Relaxed structures: AgI

In AgI, a fraction x of the Ag atoms was replaced by Li. Every composition used one cell of 12 atoms with 6 of these sites, and the atoms and the lattice relaxed.

AgI (P63mc), relaxed in optB88-vdW (SIESTA):
{"group": "P6_3mc", "cell": {"a": 4.674, "c": 7.705}, "sites": [["Ag", "2b", "1/3", "2/3", 0.0038], ["I", "2b", "1/3", "2/3", 0.3761]]}

Li2AgI3 (Cmc21), relaxed in optB88-vdW (SIESTA):
{"group": "Cmc2_1", "cell": {"a": 13.701, "b": 7.942, "c": 7.558}, "sites": [["Ag", "4a", 0, 0.3246, 0.4946], ["I", "4a", 0, 0.3291, 0.1136], ["I", "8b", 0.1716, 0.1578, 0.6293], ["Li", "8b", 0.1682, 0.1688, 0.9968]]}

LiI (P63mc), relaxed in optB88-vdW (SIESTA):
{"group": "P6_3mc", "cell": {"a": 4.559, "c": 7.449}, "sites": [["I", "2b", "1/3", "2/3", 0.8776], ["Li", "2b", "1/3", "2/3", 0.5023]]}
